Computed properties of Na2BF5 (I41/amd)

Na2BF5 was derived from Li2BF5 (I41/amd) by replacing Li by Na.

How was it computed?
The geometry is from r2SCAN (our DFT code, 500 eV cutoff) under symmetry constraints. Single-point runs followed with G0W0@r2SCAN (VASP). Values from PBEsol (our DFT code) follow a separate relaxation.

Computing times, on virtual CPUs of a shared AMD EPYC server
Method | k-points | One run
r2SCAN (our DFT code) | 6×6×6 | 47 s on 1 CPU
PBEsol (our DFT code) | 6×6×6 | 38 s on 1 CPU
r2SCAN+D3(BJ) (our DFT code) | 6×6×6 | 35 s on 1 CPU
MGGAC (VASP) | 6×6×6 | not given
HSE06 (our DFT code) | 3×3×3 | 48 s on 1 CPU
DSH (our DFT code) | 3×3×3 | 66 s on 1 CPU
G0W0@r2SCAN (VASP) | 3×3×3 | not given
evGW0@r2SCAN (VASP) | 2×2×2 | not given
G0W0+BSE (VASP) | 4×4×4 | not given
One run is the wall time to compute the 16-atom cell from scratch, at fixed geometry with those k-points, plus any analysis of its bands, orbitals and charges, which differs between methods. One run of DSH (our DFT code) leaves out the run for its permittivity. The time of a method with +BSE in its name includes its semilocal bands and screening, but not the run whose gap it borrows.

The G0W0@r2SCAN gap is rough, as its basis and k-mesh aren't fully converged.

Where are the atoms?
The crystal is tetragonal (I41/amd). Its primitive cell in POSCAR format:
Na2BF5
1.0
-5.7422 0 0
0 5.7422 0
2.8711 -2.8711 -6.428
Na B F
4 2 10
Direct
0.375 0.125 0.75
0.875 0.625 0.25
0.375 0.625 0.75
0.375 0.625 0.25
0 0 0
0.75 0.25 0.5
0.25 0.75 0.5
0.5 0.5 0
0.0624 0.8619 0.1249
0.6876 0.3881 0.3751
0.6119 0.3124 0.6249
0.1381 0.9376 0.8751
0.0624 0.263 0.1249
0.6876 0.987 0.3751
0.013 0.3124 0.6249
0.737 0.9376 0.8751

What does the calculation predict?
Method | Band gap (eV) | Formation energy (eV/atom) | Volume per atom (Å³) | Mean static permittivity
r2SCAN | 7.29 | −3.078 | 13.25 | 3.9
G0W0@r2SCAN | 11.34 | n/a | n/a | n/a
PBEsol | 6.47 | −2.875 | 13.66 | 4.5

In r2SCAN the gap is direct; the valence edge is mainly F p; the conduction edge is mainly Na s and F s. The self-consistent evGW0@r2SCAN in the program VASP gives a band gap of 11.96 eV. Excitons were added by the Bethe-Salpeter equation (G0W0+BSE, in VASP), on PBEsol bands moved rigidly to the gap of G0W0@r2SCAN. In tests, such excitons' binding energies lay up to 35% above those of published calculations. The ions are held still. In a polar crystal their screening weakens the real binding, at times severalfold if it is well under 1 eV. The equation's k-mesh and limited bands can put its refractive index 5% off, or 10% near the absorption edge. Too narrow a borrowed gap puts the excitons too low by as much, and an index too high. In G0W0+BSE, the lowest direct exciton's binding energy is 2.34 eV, the lowest bright exciton's energy is 9.00 eV and the mean refractive index at 589 nm is 1.29. The binding energy counts from the smallest direct gap, and that exciton is bright.

What is known of its stability?
At 0 K, r2SCAN finds no imaginary vibration at the zone centre.